Relaxed structures: ReMoN2O2

Hydrostatic pressure was applied to ReMoN2O2. The atoms and the lattice relaxed at each pressure.

ReMoN2O2 (Pc), at 2 GPa, relaxed in PBE (VASP):
{"group": "Pc", "cell": {"a": 4.998, "b": 4.778, "c": 5.223, "beta": 104.11}, "sites": [["Mo", "2a", 0.6993, 0.3064, 0.2815], ["N", "2a", 0.4309, 0.4838, 0.4716], ["N", "2a", 0.566, 0.0107, 0.5262], ["O", "2a", 0.0575, 0.0442, 0.3825], ["O", "2a", 0.9471, 0.4473, 0.6218], ["Re", "2a", 0.2993, 0.1999, 0.7163]]}

ReMoN2O2 (Pc), at 4 GPa, relaxed in PBE (VASP):
{"group": "Pc", "cell": {"a": 4.984, "b": 4.765, "c": 5.216, "beta": 104.15}, "sites": [["Mo", "2a", 0.6992, 0.3065, 0.2812], ["N", "2a", 0.4304, 0.4833, 0.4714], ["N", "2a", 0.5667, 0.0111, 0.5263], ["O", "2a", 0.0566, 0.043, 0.3832], ["O", "2a", 0.9478, 0.4485, 0.6213], ["Re", "2a", 0.2994, 0.1997, 0.7166]]}

ReMoN2O2 (Pc), at 6 GPa, relaxed in PBE (VASP):
{"group": "Pc", "cell": {"a": 4.97, "b": 4.752, "c": 5.209, "beta": 104.19}, "sites": [["Mo", "2a", 0.6992, 0.3066, 0.281], ["N", "2a", 0.4297, 0.4829, 0.4712], ["N", "2a", 0.5674, 0.0116, 0.5265], ["O", "2a", 0.0557, 0.0416, 0.3839], ["O", "2a", 0.9485, 0.4497, 0.6207], ["Re", "2a", 0.2995, 0.1995, 0.7168]]}
